Relaxed structures: Zn4SSe3

Hydrostatic pressure was applied to Zn4SSe3. The atoms and the lattice relaxed at each pressure.

Zn4SSe3 (P-43m), relaxed in r2SCAN (VASP):
{"group": "P-43m", "cell": {"a": 5.596}, "sites": [["S", "1a", 0, 0, 0], ["Se", "3c", 0, 0.5, 0.5], ["Zn", "4e", 0.2433, 0.2433, 0.7567]]}

Zn4SSe3 (P-43m), relaxed in LDA (GPAW):
{"group": "P-43m", "cell": {"a": 5.488}, "sites": [["S", "1a", 0, 0, 0], ["Se", "3c", 0, 0.5, 0.5], ["Zn", "4e", 0.2432, 0.2432, 0.7568]]}

Zn4SSe3 (P-43m), relaxed in AM05 (SIESTA):
{"group": "P-43m", "cell": {"a": 5.632}, "sites": [["S", "1a", 0, 0, 0], ["Se", "3c", 0, 0.5, 0.5], ["Zn", "4e", 0.2431, 0.2431, 0.7569]]}

Zn4SSe3 (P-43m), at 2 GPa, relaxed in r2SCAN (VASP):
{"group": "P-43m", "cell": {"a": 5.544}, "sites": [["S", "1a", 0, 0, 0], ["Se", "3c", 0, 0.5, 0.5], ["Zn", "4e", 0.2431, 0.2431, 0.7569]]}

Zn4SSe3 (P-43m), at 2 GPa, relaxed in PBEsol (VASP):
{"group": "P-43m", "cell": {"a": 5.517}, "sites": [["S", "1a", 0, 0, 0], ["Se", "3c", 0, 0.5, 0.5], ["Zn", "4e", 0.2432, 0.2432, 0.7568]]}

Zn4SSe3 (P-43m), at 2 GPa, relaxed in LDA (GPAW):
{"group": "P-43m", "cell": {"a": 5.442}, "sites": [["S", "1a", 0, 0, 0], ["Se", "3c", 0, 0.5, 0.5], ["Zn", "4e", 0.2431, 0.2431, 0.7569]]}

Zn4SSe3 (P-43m), at 2 GPa, relaxed in AM05 (SIESTA):
{"group": "P-43m", "cell": {"a": 5.578}, "sites": [["S", "1a", 0, 0, 0], ["Se", "3c", 0, 0.5, 0.5], ["Zn", "4e", 0.243, 0.243, 0.757]]}

Zn4SSe3 (P-43m), at 4 GPa, relaxed in r2SCAN (VASP):
{"group": "P-43m", "cell": {"a": 5.499}, "sites": [["S", "1a", 0, 0, 0], ["Se", "3c", 0, 0.5, 0.5], ["Zn", "4e", 0.243, 0.243, 0.757]]}

Zn4SSe3 (P-43m), at 4 GPa, relaxed in PBEsol (VASP):
{"group": "P-43m", "cell": {"a": 5.473}, "sites": [["S", "1a", 0, 0, 0], ["Se", "3c", 0, 0.5, 0.5], ["Zn", "4e", 0.2429, 0.2429, 0.7571]]}

Zn4SSe3 (P-43m), at 4 GPa, relaxed in LDA (GPAW):
{"group": "P-43m", "cell": {"a": 5.402}, "sites": [["S", "1a", 0, 0, 0], ["Se", "3c", 0, 0.5, 0.5], ["Zn", "4e", 0.243, 0.243, 0.757]]}

Zn4SSe3 (P-43m), at 4 GPa, relaxed in AM05 (SIESTA):
{"group": "P-43m", "cell": {"a": 5.528}, "sites": [["S", "1a", 0, 0, 0], ["Se", "3c", 0, 0.5, 0.5], ["Zn", "4e", 0.2426, 0.2426, 0.7574]]}

Zn4SSe3 (P-43m), at 6 GPa, relaxed in r2SCAN (VASP):
{"group": "P-43m", "cell": {"a": 5.458}, "sites": [["S", "1a", 0, 0, 0], ["Se", "3c", 0, 0.5, 0.5], ["Zn", "4e", 0.243, 0.243, 0.757]]}

Zn4SSe3 (P-43m), at 6 GPa, relaxed in PBEsol (VASP):
{"group": "P-43m", "cell": {"a": 5.432}, "sites": [["S", "1a", 0, 0, 0], ["Se", "3c", 0, 0.5, 0.5], ["Zn", "4e", 0.2428, 0.2428, 0.7572]]}

Zn4SSe3 (P-43m), at 6 GPa, relaxed in LDA (GPAW):
{"group": "P-43m", "cell": {"a": 5.365}, "sites": [["S", "1a", 0, 0, 0], ["Se", "3c", 0, 0.5, 0.5], ["Zn", "4e", 0.2429, 0.2429, 0.7571]]}

Zn4SSe3 (P-43m), at 6 GPa, relaxed in AM05 (SIESTA):
{"group": "P-43m", "cell": {"a": 5.484}, "sites": [["S", "1a", 0, 0, 0], ["Se", "3c", 0, 0.5, 0.5], ["Zn", "4e", 0.2428, 0.2428, 0.7572]]}
